Relaxed structures: Mg3Sc4Se8

In Mg3Sc4Se8, one Mg atom in 6 (site 1 of 2) was replaced by Mn, Co or Sn. All runs used one cell of 30 atoms, in which the atoms and the lattice relaxed.

Mg3Sc4Se8 (C2/m), relaxed in PBEsol:
{"group": "C2/m", "cell": {"a": 10.783, "b": 10.773, "c": 7.609, "beta": 134.56}, "sites": [["Mg", "2a", 0, 0, 0], ["Mg", "4e", 0.25, 0.25, 0], ["Sc", "2b", 0, 0.5, 0], ["Sc", "2d", 0, 0.5, 0.5], ["Sc", "4f", 0.25, 0.25, 0.5], ["Se", "4g", 0, 0.2487, 0], ["Se", "4h", 0, 0.2481, 0.5], ["Se", "4i", 0.2475, 0, 0.5001], ["Se", "4i", 0.2493, 0.5, 0.9981]]}

Mg3Sc4Se8 (C2/m), relaxed in r2SCAN:
{"group": "C2/m", "cell": {"a": 10.893, "b": 10.878, "c": 7.698, "beta": 134.66}, "sites": [["Mg", "2a", 0, 0, 0], ["Mg", "4e", 0.25, 0.25, 0], ["Sc", "2b", 0, 0.5, 0], ["Sc", "2d", 0, 0.5, 0.5], ["Sc", "4f", 0.25, 0.25, 0.5], ["Se", "4g", 0, 0.2482, 0], ["Se", "4h", 0, 0.2496, 0.5], ["Se", "4i", 0.248, 0.5, 0.9952], ["Se", "4i", 0.2486, 0, 0.499]]}

Mn substituting for Mg (site 1 of 2) in Mg3Sc4Se8 (C2/m), 1 in 6, spin-polarized, relaxed in PBEsol:
{"group": "C2/m", "cell": {"a": 10.821, "b": 10.752, "c": 10.762, "beta": 90.28}, "sites": [["Mg", "2d", 0, 0.5, 0.5], ["Mg", "8j", 0.0009, 0.2498, 0.249], ["Mn", "2a", 0, 0, 0], ["Sc", "2b", 0, 0.5, 0], ["Sc", "2c", 0, 0, 0.5], ["Sc", "4e", 0.25, 0.25, 0], ["Sc", "4f", 0.25, 0.25, 0.5], ["Sc", "4i", 0.2469, 0, 0.7529], ["Se", "4g", 0, 0.2474, 0], ["Se", "4h", 0, 0.2512, 0.5], ["Se", "4i", 0.0016, 0, 0.248], ["Se", "4i", 0.0027, 0.5, 0.2505], ["Se", "4i", 0.2488, 0, 0.0045], ["Se", "4i", 0.2499, 0, 0.4986], ["Se", "8j", 0.249, 0.2521, 0.75]]}

Mn substituting for Mg (site 1 of 2) in Mg3Sc4Se8 (C2/m), 1 in 6, spin-polarized, relaxed in r2SCAN:
{"group": "C2/m", "cell": {"a": 10.941, "b": 10.875, "c": 10.887, "beta": 90.25}, "sites": [["Mg", "2d", 0, 0.5, 0.5], ["Mg", "8j", 0.0004, 0.2499, 0.2496], ["Mn", "2a", 0, 0, 0], ["Sc", "2b", 0, 0.5, 0], ["Sc", "2c", 0, 0, 0.5], ["Sc", "4e", 0.25, 0.25, 0], ["Sc", "4f", 0.25, 0.25, 0.5], ["Sc", "4i", 0.2486, 0, 0.7515], ["Se", "4g", 0, 0.2484, 0], ["Se", "4h", 0, 0.2517, 0.5], ["Se", "4i", 0.0012, 0, 0.7509], ["Se", "4i", 0.0031, 0.5, 0.2505], ["Se", "4i", 0.2494, 0.5, 0.5002], ["Se", "4i", 0.2495, 0, 0.0019], ["Se", "8j", 0.2496, 0.2504, 0.7501]]}

Co substituting for Mg (site 1 of 2) in Mg3Sc4Se8 (C2/m), 1 in 6, relaxed in PBEsol:
30
Lattice="0.0539 -5.3778 5.4542 0.0848 5.3819 5.4582 -10.8307 -0.0309 -0.0525" pbc="T T T"
Se -8.03 0.019 0.052
Se -2.764 0.029 0.055
Se -8.063 -2.681 2.734
Sc -5.382 -2.669 2.743
Se -2.68 -2.661 2.734
Sc -8.108 0.027 2.694
Se -5.371 0.019 2.745
Sc 0.023 -2.615 2.817
Se -10.78 0.022 2.783
Sc -0.024 2.778 2.835
Mg -2.596 -2.668 5.427
Se -8.011 0.02 5.412
Mg -2.583 2.694 5.428
Mg -8.038 2.754 5.448
Sc -5.334 -5.355 5.462
Se -10.761 -2.693 5.47
Mg -8.106 -2.709 5.461
Se -5.362 -2.649 5.453
Sc -10.736 0.006 5.465
Mg -5.324 0.02 5.476
Se -2.628 0.032 5.534
Se -10.677 2.687 5.535
Se -5.314 2.694 5.465
Se -2.695 -2.752 8.11
Se -10.617 0.068 8.116
Sc -5.315 -2.66 8.178
Se -8.021 -2.646 8.186
Se -5.295 0.028 8.203
Sc -2.525 -0.026 8.268
Co -0.746 -0.878 9.966

Co substituting for Mg (site 1 of 2) in Mg3Sc4Se8 (C2/m), 1 in 6, relaxed in r2SCAN:
30
Lattice="0.0422 -5.4401 5.5244 0.0898 5.4325 5.5167 -10.9394 -0.0476 -0.0451" pbc="T T T"
Sc -5.433 0.007 0.01
Se -2.784 -0.003 0.022
Se -8.088 0.008 0.077
Sc -8.193 0.019 2.74
Se -8.15 -2.699 2.777
Sc -5.441 -2.712 2.784
Se -2.717 -2.717 2.79
Se -10.875 0.011 2.849
Se -5.44 0.003 2.784
Sc 0.014 -2.63 2.857
Sc -0.047 2.832 2.88
Mg -8.204 -2.765 5.537
Se -10.878 -2.712 5.541
Se -5.423 -2.692 5.523
Mg -2.622 -2.729 5.511
Sc -10.847 -0.006 5.542
Se -8.09 0.006 5.469
Mg -5.381 0.002 5.543
Se -5.37 2.699 5.532
Mg -2.612 2.705 5.501
Mg -8.133 2.776 5.511
Se -2.66 0.02 5.61
Se -10.793 2.698 5.622
Se -2.751 -2.792 8.203
Se -10.737 0.072 8.209
Se -8.111 -2.71 8.294
Sc -5.384 -2.706 8.28
Se -5.34 0.01 8.299
Sc -2.547 -0.051 8.358
Co -0.739 -0.93 10.028

Sn substituting for Mg (site 1 of 2) in Mg3Sc4Se8 (C2/m), 1 in 6, relaxed in PBEsol:
{"group": "C2/m", "cell": {"a": 10.936, "b": 10.875, "c": 10.882, "beta": 91.04}, "sites": [["Mg", "2d", 0, 0.5, 0.5], ["Mg", "8j", 0.0009, 0.2514, 0.7487], ["Sc", "2b", 0, 0.5, 0], ["Sc", "2c", 0, 0, 0.5], ["Sc", "4e", 0.25, 0.25, 0], ["Sc", "4f", 0.25, 0.25, 0.5], ["Sc", "4i", 0.2476, 0.5, 0.2528], ["Se", "4g", 0, 0.2569, 0], ["Se", "4h", 0, 0.2513, 0.5], ["Se", "4i", 0.0006, 0.5, 0.2509], ["Se", "4i", 0.0048, 0, 0.7411], ["Se", "4i", 0.2428, 0.5, 0.0009], ["Se", "4i", 0.2496, 0.5, 0.5029], ["Se", "8j", 0.2492, 0.2494, 0.25], ["Sn", "2a", 0, 0, 0]]}

Sn substituting for Mg (site 1 of 2) in Mg3Sc4Se8 (C2/m), 1 in 6, relaxed in r2SCAN:
{"group": "C2/m", "cell": {"a": 11.047, "b": 10.986, "c": 10.993, "beta": 90.81}, "sites": [["Mg", "2d", 0, 0.5, 0.5], ["Mg", "8j", 0.001, 0.2518, 0.7483], ["Sc", "2b", 0, 0.5, 0], ["Sc", "2c", 0, 0, 0.5], ["Sc", "4e", 0.25, 0.25, 0], ["Sc", "4f", 0.25, 0.25, 0.5], ["Sc", "4i", 0.2477, 0.5, 0.2529], ["Se", "4g", 0, 0.2568, 0], ["Se", "4h", 0, 0.2519, 0.5], ["Se", "4i", 0.002, 0.5, 0.2514], ["Se", "4i", 0.0059, 0, 0.741], ["Se", "4i", 0.2428, 0.5, 0.0025], ["Se", "4i", 0.249, 0.5, 0.5012], ["Se", "8j", 0.2491, 0.2509, 0.25], ["Sn", "2a", 0, 0, 0]]}
